Relaxed structures: SrTiO3

One point defect at a time was put into SrTiO3: O vacancy (site 1 of 2); Sr vacancy. The perfect cell has 40 atoms. Its lattice was held, and the atoms relaxed.

A neutral O vacancy (site 1 of 2) in SrTiO3 (Amm2), 40-atom cell, relaxed in PBEsol:
39
Lattice="0 5.508 5.5137 0 -5.508 5.5137 7.7751 -5.508 0" pbc="T T T"
O 1.944 -1.361 1.341
O 5.833 -4.139 1.351
Ti 5.86 -5.496 2.748
Ti 1.944 -0.064 2.668
Sr 3.924 -2.815 2.797
O 0.071 0.168 2.908
O 3.817 0.168 2.908
O 5.83 -6.879 4.122
O 1.944 -4.144 4.127
O 5.741 -4.124 4.107
O 5.832 -1.371 4.122
O 1.944 -1.309 4.137
O 0.071 2.583 5.323
O 3.817 2.583 5.323
Sr 3.929 -5.447 5.43
Ti 5.803 -8.275 5.481
O 7.753 -8.225 5.531
Sr 7.697 -5.564 5.548
Ti 5.86 -2.767 5.481
Ti 1.944 -2.728 5.52
O 3.91 -2.717 5.531
Sr 3.965 -0.056 5.548
Ti 1.944 2.82 5.555
O 1.944 1.354 6.803
O 5.634 -6.892 6.877
O 5.83 -4.139 6.865
O 1.944 -1.363 6.857
O 6.029 -1.384 6.877
O 1.944 -4.081 6.966
Sr 7.697 -8.209 8.196
O 7.753 -5.547 8.212
Sr 3.966 -2.701 8.196
Ti 1.944 -0.027 8.223
O 3.91 -0.039 8.212
Ti 5.803 -5.496 8.262
Sr 7.738 -2.815 8.311
O 5.922 -4.124 9.621
O 1.944 -1.474 9.577
Sr 7.733 -5.447 10.944

A neutral Sr vacancy in SrTiO3 (Amm2), 40-atom cell, relaxed in PBEsol:
{"group": "Fmm2", "cell": {"a": 11.016, "b": 15.55, "c": 11.027}, "sites": [["O", "4a", 0, 0, 0.256], ["O", "4a", 0, 0, 0.7397], ["O", "8b", 0.25, 0.25, 0.4978], ["O", "8c", 0, 0.25, 0.7478], ["O", "8d", 0.2419, 0, 0.4978], ["O", "16e", 0.1242, 0.1263, 0.3737], ["O", "16e", 0.1242, 0.1263, 0.622], ["O", "16e", 0.1289, 0.1282, 0.1267], ["O", "16e", 0.1289, 0.1281, 0.869], ["Sr", "4a", 0, 0, 0.498], ["Sr", "8b", 0.25, 0.25, 0.248], ["Sr", "8c", 0, 0.2493, 0.498], ["Sr", "8d", 0.25, 0, 0.748], ["Ti", "8c", 0, 0.1235, 0.7512], ["Ti", "8c", 0, 0.1235, 0.2449], ["Ti", "16e", 0.2467, 0.1235, 0.998]]}
